Relaxed structures: Bi2TiAlO6

In Bi2TiAlO6, every Al atom was replaced by Sc or In. Each began in the structure of Bi2TiAlO6, and the atoms and the lattice relaxed within its symmetry.

Bi2TiScO6 (Amm2), held on the lattice of Bi2TiAlO6, relaxed in PBEsol (VASP):
{"group": "Amm2", "cell": {"a": 7.726, "b": 5.478, "c": 5.593}, "sites": [["Bi", "4c", 0.2439, 0, 0.4922], ["O", "4c", 0.2592, 0, 0.0872], ["O", "4d", 0, 0.2211, 0.3337], ["O", "4e", 0.5, 0.2362, 0.3246], ["Sc", "2a", 0, 0, 0.0402], ["Ti", "2b", 0.5, 0, 0.0299]]}
